Crystal record: AuAlSe2 (Pmn21)

The starting structure is that of GeS (Pnma), with S replaced by Se and Ge replaced by equal parts of Au and Al in one ordered arrangement.

Method
We optimised the atoms and lattice with plane-wave PBE+D3(BJ) in GPAW, keeping the symmetry. We then ran the hybrid HSE06@PBE (GPAW) and PBEsol+D3(BJ) (VASP) on the result. For comparison we relaxed it with the machine-learned potential SevenNet-0+D3(BJ).

Computing times, on virtual CPUs of a shared server
Method | k-points | One run
PBE+D3(BJ) (GPAW) | 7×3×6 | 86 s on 2 CPUs
PBEsol+D3(BJ) (VASP) | 7×3×6 | not given
HSE06@PBE (GPAW) | 4×1×3 | 38 s on 2 CPUs
SevenNet-0+D3(BJ) | n/a | under 1 s on 1 CPU
One run is the wall time to compute the 8-atom cell from scratch, at fixed geometry with those k-points, plus any analysis of its bands, orbitals and charges, which differs between methods.

The HSE06@PBE k-mesh misses a band edge, which was reached by a step of 0.09 eV along the PBE+D3(BJ) bands. In PBE+D3(BJ), the conduction edge lies off the points of symmetry and was only roughly located, which at times puts the electron mass 10% or more off.

Structure
The crystal is orthorhombic, Pmn21 (No. 31), with a = 3.927 Å, b = 10.823 Å, c = 4.381 Å. Its sites are Al 2a (0, 0.7647, 0.250); Se 2a (0, 0.0968, 0.738), 2a (0, 0.6033, 0.882); Au 2a (0, 0.2747, 0.131).

Properties
Band gap (eV): PBE+D3(BJ) gives 0.36, HSE06@PBE gives 0.97, PBEsol+D3(BJ) gives 0.27
Formation energy (eV/atom): PBE+D3(BJ) gives −0.350, SevenNet-0+D3(BJ) gives −0.478
Volume per atom (Å³): PBE+D3(BJ) gives 23.28, SevenNet-0+D3(BJ) gives 23.51
Bulk modulus (GPa): SevenNet-0+D3(BJ) gives 34
Harmonic-mean electron mass (m_e): PBE+D3(BJ) gives 0.419
Harmonic-mean hole mass (m_e): PBE+D3(BJ) gives 0.26

In PBE+D3(BJ) the gap is nearly direct; the valence edge is mainly Se p.

Stability
At 0 K, SevenNet-0+D3(BJ) finds no imaginary vibration in a supercell of 64 atoms.